Relaxed structures: Cu2MnSiS4

One point defect at a time was put into Cu2MnSiS4: Mn vacancy; Si-on-Cu antisite. The perfect cell has 32 atoms. Its lattice was held, and the atoms relaxed.

A neutral Mn vacancy in Cu2MnSiS4 (Pmn21), 32-atom cell, spin-polarized, relaxed in r2SCAN:
31
Lattice="0 -6.3772 -6.161 0 6.3772 -6.161 7.4916 0 6.161" pbc="T T T"
Mn 0 -2.221 -9.188
Cu 1.839 1.149 -9.197
S 1.984 -1.049 -8.437
S 0 2.1 -8.275
Cu 5.636 -1.131 -6.191
Si 0 2.057 -6.182
Si 0 -4.247 -6.095
Cu 1.813 -1.163 -6.133
Mn 3.752 2.196 -6.113
S 1.727 -5.327 -5.351
S 0 -2.285 -5.362
S 1.736 1.049 -5.363
S 5.764 1.051 -5.351
S 0 4.104 -5.434
S 3.748 -1.966 -5.17
Cu 1.892 1.062 -3.063
Si 3.714 -2.023 -2.995
Cu 5.652 1.149 -3.036
Si 3.778 4.354 -2.995
S 3.754 -4.105 -2.372
S 3.738 2.272 -2.372
S 1.991 -1.079 -2.289
S 5.508 -1.049 -2.276
S 5.5 5.299 -2.289
S 0 1.954 -2.1
Cu 5.679 -1.163 0.028
Cu 1.856 -1.131 -0.03
Mn 3.739 2.196 0.048
S 5.755 1.049 0.798
S 3.744 -1.966 0.991
Cu 5.6 1.062 3.098

A neutral Mn vacancy in Cu2MnSiS4 (Pmn21), 32-atom cell, spin-polarized, relaxed in PBEsol:
31
Lattice="0 -6.3002 -6.1011 0 6.3002 -6.1011 7.4028 0 6.1011" pbc="T T T"
Mn 0 -2.199 -9.125
Cu 1.817 1.113 -9.113
S 1.916 -1.049 -8.353
S 0 2.122 -8.235
Cu 1.797 -1.146 -6.081
Cu 5.553 -1.105 -6.128
Si 0 2.044 -6.137
Mn 3.707 2.169 -6.056
Si 0 -4.171 -6.028
S 0 4.094 -5.359
S 1.742 -5.262 -5.293
S 0 -2.223 -5.253
S 1.75 1.032 -5.314
S 5.661 1.038 -5.293
S 3.703 -1.975 -5.139
Si 3.667 -2.014 -2.954
Cu 1.864 1.063 -3.048
Cu 5.586 1.113 -3.012
Si 3.736 4.286 -2.954
S 3.703 -4.096 -2.308
S 1.93 -1.06 -2.268
S 5.487 -1.049 -2.252
S 3.699 2.204 -2.308
S 5.473 5.24 -2.268
S 0 1.963 -2.107
Cu 1.849 -1.105 -0.027
Cu 5.606 -1.146 0.02
Mn 3.695 2.169 0.045
S 5.653 1.032 0.787
S 3.7 -1.975 0.962
Cu 5.539 1.063 3.053

A neutral Mn vacancy in Cu2MnSiS4 (Pmn21), 32-atom cell, spin-polarized, relaxed in r2SCAN+rVV10:
31
Lattice="0 -6.3487 -6.1392 0 6.3487 -6.1392 7.4615 0 6.1392" pbc="T T T"
Mn 0 -2.202 -9.153
Cu 1.829 1.142 -9.166
S 1.978 -1.041 -8.401
S 0 2.117 -8.257
Cu 5.614 -1.124 -6.177
Si 0 2.053 -6.165
Si 0 -4.224 -6.065
Cu 1.8 -1.161 -6.111
Mn 3.737 2.184 -6.093
S 0 4.094 -5.409
S 1.725 -5.308 -5.329
S 0 -2.271 -5.309
S 1.731 1.042 -5.345
S 5.737 1.04 -5.329
S 3.734 -1.956 -5.157
Cu 1.878 1.056 -3.055
Si 3.692 -2.017 -2.985
Cu 5.633 1.142 -3.026
Si 3.77 4.332 -2.985
S 3.741 -4.095 -2.363
S 3.721 2.253 -2.363
S 1.957 -1.085 -2.291
S 5.483 -1.041 -2.261
S 5.505 5.264 -2.291
S 0 1.953 -2.089
Cu 5.662 -1.161 0.028
Cu 1.847 -1.124 -0.038
Mn 3.725 2.184 0.046
S 5.731 1.042 0.795
S 3.727 -1.956 0.982
Cu 5.583 1.056 3.084

A neutral Si-on-Cu antisite in Cu2MnSiS4 (Pmn21), 32-atom cell, spin-polarized, relaxed in r2SCAN:
32
Lattice="0 -6.3772 -6.161 0 6.3772 -6.161 7.4916 0 6.161" pbc="T T T"
Cu 1.844 1.191 -9.249
Mn 0.151 -2.1 -9.129
S 2.124 -0.955 -8.351
Si 1.668 3.921 -7.005
Cu 1.854 -1.115 -6.098
Cu 5.652 -1 -6.118
Mn 3.592 2.408 -6.136
S 5.652 1.17 -5.378
S 1.635 -5.371 -5.349
S 0.01 -2.231 -5.332
S 1.686 1.054 -5.294
S 3.796 -1.952 -5.202
Si 3.869 -2.056 -3.082
Cu 5.517 1.109 -3.112
Cu 1.864 1.369 -3.059
Si 3.857 4.384 -2.951
Mn 0.173 -2.272 -2.874
S 3.778 -4.09 -2.433
S 2.151 -0.866 -2.374
S 5.551 -1.039 -2.261
S 3.77 2.345 -2.29
S 5.626 5.347 -2.227
S 7.386 1.884 -2.074
Cu 5.634 -1.16 0.03
Si 7.466 -4.252 0.132
Si 7.408 1.987 0.087
Mn 3.63 2.164 0.123
S 7.451 4.113 0.739
S 5.684 1.029 0.838
S 3.746 -1.832 1.11
Cu 5.666 1.114 3.113
S 7.465 2.081 4.126

A neutral Si-on-Cu antisite in Cu2MnSiS4 (Pmn21), 32-atom cell, spin-polarized, relaxed in PBEsol:
32
Lattice="0 -6.3002 -6.1011 0 6.3002 -6.1011 7.4028 0 6.1011" pbc="T T T"
Cu 1.806 1.197 -9.157
Mn 0.153 -2.089 -9.058
S 2.061 -0.931 -8.27
Si 1.698 3.818 -6.948
Cu 5.596 -1.004 -6.069
Mn 3.579 2.36 -6.063
Cu 1.831 -1.105 -6.036
S 1.653 -5.325 -5.297
S 1.705 1.047 -5.254
S 5.567 1.14 -5.322
S 0.003 -2.175 -5.238
S 3.753 -1.948 -5.177
Cu 5.447 1.09 -3.08
Si 3.818 -2.032 -3.043
Cu 1.831 1.376 -3.044
Si 3.802 4.327 -2.925
Mn 0.199 -2.214 -2.838
S 3.724 -4.068 -2.363
S 2.1 -0.831 -2.353
S 5.523 -1.026 -2.235
S 3.722 2.291 -2.241
S 5.593 5.285 -2.216
S 7.284 1.914 -2.083
S 7.362 -4.231 -2.031
Cu 5.545 -1.167 0.027
Si 7.389 -4.194 0.145
Si 7.313 1.981 0.088
Mn 3.591 2.139 0.12
S 5.583 0.999 0.826
S 7.378 4.093 0.758
S 3.652 -1.82 1.063
Cu 5.586 1.104 3.073

A neutral Si-on-Cu antisite in Cu2MnSiS4 (Pmn21), 32-atom cell, spin-polarized, relaxed in r2SCAN+rVV10:
32
Lattice="0 -6.3487 -6.1392 0 6.3487 -6.1392 7.4615 0 6.1392" pbc="T T T"
Cu 1.834 1.191 -9.225
Mn 0.16 -2.084 -9.093
S 2.119 -0.939 -8.314
Si 1.666 3.908 -6.973
Cu 1.844 -1.113 -6.074
Cu 5.632 -1 -6.098
Mn 3.583 2.395 -6.114
S 5.619 1.16 -5.358
S 1.623 -5.376 -5.337
S 0.009 -2.222 -5.308
S 1.685 1.047 -5.276
S 3.78 -1.949 -5.189
Si 3.855 -2.047 -3.071
Cu 5.491 1.105 -3.102
Cu 1.855 1.373 -3.052
Mn 0.182 -2.253 -2.864
Si 3.844 4.369 -2.94
S 3.761 -4.079 -2.423
S 2.146 -0.849 -2.359
S 5.536 -1.032 -2.252
S 3.755 2.334 -2.276
S 5.615 5.327 -2.22
S 7.355 1.879 -2.074
Cu 5.607 -1.165 0.025
Si 7.434 -4.239 0.132
Si 7.378 1.98 0.084
Mn 3.608 2.141 0.128
S 7.423 4.103 0.746
S 5.658 1.016 0.831
S 3.717 -1.815 1.102
Cu 5.642 1.111 3.095
S 7.43 2.074 4.108
